Orthorhombic Ba3SrPBr5 from first principles

Ba3SrPBr5 was derived from Sr4BiBr5 (C2/m) by replacing Bi by P, then replacing 75% of the Sr by Ba in an ordered pattern.

How was it computed?
Structure relaxed by HSE06 in the program VASP. Relaxed separately: r2SCAN (VASP) and the machine-learned potential MACE-MPA-0+D3(BJ).

Computing times, on virtual CPUs of a shared Intel Xeon server
Method | k-points | One run
HSE06 (VASP) | 3×2×3 | 5.3 min on 12 CPUs
r2SCAN (VASP) | 6×3×6 | 4.9 min on 4 CPUs
OFR2 (VASP) | 6×3×6 | 45 min on 2 CPUs
MACE-MPA-0+D3(BJ) | n/a | under 1 s on 1 CPU
One run is the wall time to compute the 10-atom cell from scratch, at fixed geometry with those k-points, plus any analysis of its bands, orbitals and charges, which differs between methods. Semilocal runs correct the energies, forces and stresses of HSE06 (VASP) for a coarse k-mesh, and a single run's time leaves them out.

The formation energy's elemental references include the Br2 molecule and orthorhombic P. The HSE06 k-mesh is coarse, which can put its gap about 0.1 eV off.

What does the calculation predict?
Property | HSE06 | r2SCAN | MACE-MPA-0+D3(BJ)
Band gap (eV) | 2.60 | 2.07 | n/a
Formation energy (eV/atom) | −2.182 | −2.321 | −2.171
Volume per atom (Å³) | 38.35 | 38.11 | 36.72
Bulk modulus (GPa) | n/a | n/a | 25
Harmonic-mean electron mass (m_e) | n/a | 0.530 | n/a

In HSE06 the gap is nearly direct; the conduction edge is mainly Ba d and Sr d.

What is known of its stability?
At 0 K, MACE-MPA-0+D3(BJ) finds no imaginary vibration in a supercell of 40 atoms.

Where are the atoms?
The crystal is orthorhombic (Imm2). Its primitive cell in POSCAR format:
Ba3SrPBr5
1.0
0 4.7611 0
-3.2697 0 8.0835
10.1989 -2.3806 -0.5777
Br Ba Sr P
5 3 1 1
Direct
0 0.5218 0
0.3254 0.072 0.6508
0.6652 0.9026 0.3305
0.3348 0.5721 0.6695
0.6746 0.4211 0.3492
0.1767 0.1679 0.3534
0.8233 0.8144 0.6466
0.5 0.2499 0
0.5 0.7752 0
0 0.0031 0

Sr has 4 Br at 3.07 to 3.25 and 2 P at 3.10 Å.